Relaxed structures: HfO2

Biaxial strain was applied to HfO2 in the (001) plane. Positive strain is tensile. The atoms and the rest of the lattice relaxed, so that the only stress is the imposed one.

HfO2 (P42/nmc), -1% biaxial strain in the (001) plane, relaxed in PBE (Quantum ESPRESSO):
{"group": "P4_2/nmc", "origin": 2, "cell": {"a": 3.567, "c": 5.264}, "sites": [["Hf", "2b", 0.25, 0.75, 0.75], ["O", "4d", 0.25, 0.25, 0.4473]]}

HfO2 (P42/nmc), +1% biaxial strain in the (001) plane, relaxed in PBE (Quantum ESPRESSO):
{"group": "P4_2/nmc", "origin": 2, "cell": {"a": 3.639, "c": 5.221}, "sites": [["Hf", "2b", 0.25, 0.75, 0.75], ["O", "4d", 0.25, 0.25, 0.4447]]}

HfO2 (P42/nmc), +2% biaxial strain in the (001) plane, relaxed in PBE (Quantum ESPRESSO):
{"group": "P4_2/nmc", "origin": 2, "cell": {"a": 3.675, "c": 5.204}, "sites": [["Hf", "2b", 0.25, 0.75, 0.75], ["O", "4d", 0.25, 0.25, 0.4429]]}

HfO2 (P42/nmc), +2% biaxial strain in the (001) plane, other dimensions held, relaxed in PBE (Quantum ESPRESSO):
{"group": "P4_2/nmc", "origin": 2, "cell": {"a": 3.675, "c": 5.241}, "sites": [["Hf", "2b", 0.25, 0.75, 0.75], ["O", "4d", 0.25, 0.25, 0.4407]]}
